Relaxed structures: Zn2GeSiN4

A uniaxial stress strained Zn2GeSiN4 along [001]. Positive strain is tensile. Indices refer to the conventional cell of the ordered crystal (Pc). The atoms and the rest of the lattice relaxed, so that the only stress is the imposed one.

Zn2GeSiN4 (Pc), -0.5% uniaxial strain along [001], relaxed in PBE (VASP):
{"group": "Pc", "cell": {"a": 5.156, "b": 5.402, "c": 8.171, "beta": 128.64}, "sites": [["Ge", "2a", 0.1257, 0.3248, 0.1257], ["N", "2a", 0.0502, 0.3421, 0.6513], ["N", "2a", 0.2573, 0.1346, 0.359], ["N", "2a", 0.4637, 0.3109, 0.1], ["N", "2a", 0.732, 0.1892, 0.891], ["Si", "2a", 0.3755, 0.1764, 0.8749], ["Zn", "2a", 0.6242, 0.3301, 0.6236], ["Zn", "2a", 0.8735, 0.1613, 0.3745]]}

Zn2GeSiN4 (Pc), -1% uniaxial strain along [001], relaxed in PBE (VASP):
{"group": "Pc", "cell": {"a": 5.152, "b": 5.408, "c": 8.13, "beta": 128.46}, "sites": [["Ge", "2a", 0.1254, 0.3249, 0.1256], ["N", "2a", 0.0504, 0.3424, 0.6514], ["N", "2a", 0.2573, 0.1341, 0.3593], ["N", "2a", 0.4642, 0.3114, 0.1004], ["N", "2a", 0.7322, 0.1889, 0.891], ["Si", "2a", 0.3756, 0.1764, 0.8748], ["Zn", "2a", 0.624, 0.3302, 0.6231], ["Zn", "2a", 0.873, 0.1611, 0.3744]]}

Zn2GeSiN4 (Pc), -1.5% uniaxial strain along [001], relaxed in PBE (VASP):
{"group": "Pc", "cell": {"a": 5.147, "b": 5.415, "c": 8.089, "beta": 128.29}, "sites": [["Ge", "2a", 0.125, 0.325, 0.1255], ["N", "2a", 0.0506, 0.3427, 0.6515], ["N", "2a", 0.2573, 0.1335, 0.3595], ["N", "2a", 0.4646, 0.3119, 0.1009], ["N", "2a", 0.7324, 0.1886, 0.891], ["Si", "2a", 0.3757, 0.1765, 0.8747], ["Zn", "2a", 0.6238, 0.3303, 0.6226], ["Zn", "2a", 0.8725, 0.1609, 0.3742]]}

Zn2GeSiN4 (Pc), -1.5% uniaxial strain along [001], other dimensions held, relaxed in PBE (VASP):
{"group": "Pc", "cell": {"a": 5.131, "b": 5.395, "c": 8.089, "beta": 128.39}, "sites": [["Ge", "2a", 0.1252, 0.3251, 0.1256], ["N", "2a", 0.0501, 0.3423, 0.6512], ["N", "2a", 0.2572, 0.1342, 0.3595], ["N", "2a", 0.4648, 0.3118, 0.1008], ["N", "2a", 0.7324, 0.1886, 0.8908], ["Si", "2a", 0.3756, 0.1762, 0.8748], ["Zn", "2a", 0.6238, 0.3301, 0.6228], ["Zn", "2a", 0.8728, 0.1612, 0.3744]]}
